Relaxed structures: Co3Sn2S2

In Co3Sn2S2, the spins of the Co atoms were started parallel, alternating in sign from one plane of Co to the next, or absent. The atoms, the lattice and the sizes of the moments relaxed in each state.

Co3Sn2S2 (R-3m), spins ferromagnetic, relaxed in PBE (VASP):
{"group": "R-3m", "cell": {"a": 5.386, "c": 13.176}, "sites": [["Co", "9d", 0, 0.5, 0.5], ["S", "6c", 0, 0, 0.2804], ["Sn", "3a", 0, 0, 0], ["Sn", "3b", 0, 0, 0.5]]}

Co3Sn2S2 (R-3m), spins alternating (0001) planes, relaxed in PBE (VASP):
{"group": "R-3m", "cell": {"a": 5.388, "c": 13.162}, "sites": [["Co", "9d", 0, 0.5, 0.5], ["S", "6c", 0, 0, 0.2802], ["Sn", "3a", 0, 0, 0], ["Sn", "3b", 0, 0, 0.5]]}

Co3Sn2S2 (R-3m), no spin, relaxed in PBE (VASP):
{"group": "R-3m", "cell": {"a": 5.378, "c": 13.175}, "sites": [["Co", "9d", 0, 0.5, 0.5], ["S", "6c", 0, 0, 0.2805], ["Sn", "3a", 0, 0, 0], ["Sn", "3b", 0, 0, 0.5]]}
